BaAgAsS4 (I-4)

The starting structure is a calculated one from the Alexandria database (agm005056358).

How was it computed?
We optimised the atoms and lattice with plane-wave HSE06 in VASP, keeping the symmetry. We then ran SCAN (GPAW) on the result. For comparison we relaxed it with r2SCAN (VASP) and the machine-learned potential SevenNet-0.

Computing times, on virtual CPUs of a shared Intel Xeon server
Method | k-points | One run
HSE06 (VASP) | 3×3×3 | not given
r2SCAN (VASP) | 5×5×5 | not given
SCAN (GPAW) | 5×5×5 | 5.6 min on 2 CPUs
MVS (VASP) | 5×5×5 | not given
r2SCANh (VASP) | 3×3×3 | not given
HSE06+BSE (VASP) | 5×5×5 | not given
SevenNet-0 | n/a | under 1 s on 1 CPU
One run is the wall time to compute the 7-atom cell from scratch, at fixed geometry with those k-points, plus any analysis of its bands, orbitals and charges, which differs between methods. Semilocal runs correct the energies, forces and stresses of HSE06 (VASP) for a coarse k-mesh, and a single run's time leaves them out. The time of a method with +BSE in its name includes its semilocal bands and screening, but not the run whose gap it borrows.

A machine-learned potential finds that this structure, once disturbed, distorts and gains at least 39 meV per atom. The formation energy's elemental references include the S8 molecule. The HSE06 k-mesh is coarse, which can put its gap about 0.05 eV off.

Where are the atoms?
The crystal is tetragonal (I-4). Its primitive cell in POSCAR format:
BaAgAsS4
1.0
-3.5628 3.5628 4.2858
3.5628 -3.5628 4.2858
3.5628 3.5628 -4.2858
S As Ag Ba
4 1 1 1
Direct
0.1522 0.7161 0.127
0.9748 0.8478 0.5639
0.589 0.0252 0.873
0.2839 0.411 0.4361
0.25 0.75 0.5
0 0 0
0.5 0.5 0

Ba has 4 S at 3.12 Å; Ag has 4 S at 2.54 Å; As has 4 S at 2.17 Å.

What is known of its stability?
At 0 K, SevenNet-0 finds it unstable against strain.

What does the calculation predict?
Method | Band gap (eV) | Formation energy (eV/atom) | Volume per atom (Å³)
HSE06 | 3.03 | −0.745 | 31.09
r2SCAN | 2.00 | −0.782 | 30.12
SevenNet-0 | n/a | −0.652 | 30.80
SCAN | 2.09 | n/a | n/a

In HSE06 the conduction edge is mainly S p and As s. Excitons were added by the Bethe-Salpeter equation (HSE06+BSE, in VASP), on r2SCAN bands moved rigidly to the gap of HSE06. In tests, such excitons' binding energies lay 10 to 90% above those of published calculations. The ions are held still. In a polar crystal their screening weakens the real binding, at times severalfold if it is well under 1 eV. HSE06's gap is often 1 to 3 eV too narrow in a wide-gap crystal, and about 1 eV in a thin film, which puts the excitons too low by as much, and an index up to 15% too high. In HSE06+BSE, the lowest direct exciton's binding energy is 0.77 eV and the lowest bright exciton's energy is 2.35 eV. The binding energy counts from the smallest direct gap, and that exciton is dark or weak.